Computed properties of InB3AsSb3 (Amm2)

This crystal was derived from InAl3AsSb3 (Amm2; itself made from AlSb by substitution) by replacing Al by B.

How was it computed?
We optimised the atoms and lattice with plane-wave r2SCAN in VASP, keeping the symmetry. We then ran the hybrid HSE06 (VASP) on the result. For comparison we relaxed it with PBEsol (VASP).

Computing times, on virtual CPUs of a shared Intel Xeon server
Method | k-points | One run
r2SCAN (VASP) | 6×4×4 | 2.6 min on 1 CPU
PBEsol (VASP) | 6×4×4 | 74 s on 1 CPU
TM (VASP) | 6×4×4 | 2.7 min on 1 CPU
Hartree-Fock (VASP) | 3×2×2 | 2 min on 2 CPUs
HSE06 (VASP) | 3×2×2 | 99 s on 2 CPUs
One run is the wall time to compute the 8-atom cell from scratch, at fixed geometry with those k-points, plus any analysis of its bands, orbitals and charges, which differs between methods.

Spin-orbit coupling is left out of the properties listed below, though the crystal holds Sb. Optical values are for the mean permittivity over polarisations, from direct transitions, broadened by 0.1 eV or more, and lack excitons, local fields and phonons. They have a k-mesh of their own (10×6×6), which can leave them a few per cent off. For HSE06 they come from the transitions of r2SCAN, all moved by the difference between the direct gaps, which can jump by a few tenths of an eV where that gap changes its k-point or its bands. The onset of absorption is not the band gap. In tests on known crystals, it was typically 23% too low in PBEsol and 8% too low in r2SCAN, but 9% too high with the hybrid HSE06. In tests on transparent crystals, the index at 589 nm was typically 11% too high in PBEsol and 6% too high in r2SCAN, and 3 or 4% off with the hybrid HSE06.

Where are the atoms?
The crystal is orthorhombic (Amm2). Its primitive cell in POSCAR format:
InB3AsSb3
1.0
3.8499 0 0
0 3.8915 5.5661
0 -3.8915 5.5661
B As In Sb
3 1 1 3
Direct
0.5 0.4799 0.0148
0 0.4962 0.4962
0.5 0.0148 0.4799
0.5 0.1524 0.1524
0 0.0082 0.0082
0 0.5907 0.1365
0 0.1365 0.5907
0.5 0.6212 0.6212

In has 2 As at 2.51 and 2 Sb at 2.67 Å.

What does the calculation predict?
Property | r2SCAN | HSE06 | PBEsol
Band gap (eV) | 0.07 | 0.56 | 0.00
Formation energy (eV/atom) | 0.328 | n/a | 0.401
Volume per atom (Å³) | 20.85 | n/a | 20.49
Onset of strong absorption (10 per μm), in eV | 2.19 | 2.57 | n/a
Reflectance at 589 nm (%) | 37.0 | 34.1 | 40.6
Refractive index at 589 nm | 4.07 | 3.78 | 4.42

The r2SCAN gap is so narrow that the bands may be crossed or inverted.

What is known of its stability?
At 0 K, PBEsol finds no imaginary vibration at the zone centre. In r2SCAN it is unstable against its elements.